Crystal record: HfSn3Se8 (Cm)

HfSn3Se8 was derived from SnS2 (P63mc) by replacing 25% of the Sn by Hf in an ordered pattern, then replacing S by Se.

Structure relaxed by PBE+D3(BJ) in the program VASP.

Computing times, on virtual CPUs of a shared server
Method | k-points | One run
PBE+D3(BJ) (VASP) | 7×4×7 | 4.7 min on 4 CPUs
One run is the wall time to compute the 12-atom cell from scratch, at fixed geometry with those k-points, plus any analysis of its bands, orbitals and charges, which differs between methods.

The crystal is monoclinic, Cm (No. 8), with a = 24.958 Å, b = 3.798 Å, c = 6.659 Å, β = 104.8°. Its sites are Se 2a (0.8776, 0, 0.552), 2a (0.3781, 0, 0.039), 2a (0.1287, 0, 0.457), 2a (0.6289, 0, 0.959), 2a (0.9958, 0, 0.996), 2a (0.4963, 0, 0.498), 2a (0.2469, 0, 0.258), 2a (0.7472, 0, 0.740); Hf 2a (0.3135, 0, 0.650); Sn 2a (0.8117, 0, 0.145), 2a (0.5624, 0, 0.228), 2a (0.0628, 0, 0.728). Hf has 6 Se at 2.67 to 2.71 Å; Sn has 6 Se at 2.72 to 2.79 Å.

Formation energy (eV/atom): PBE+D3(BJ) gives −0.580
Volume per atom (Å³): PBE+D3(BJ) gives 25.43

It has no band gap in PBE+D3(BJ). Local-orbital optB88-vdW in the program CP2K disagrees on the volume per atom, giving 27.28 Å³.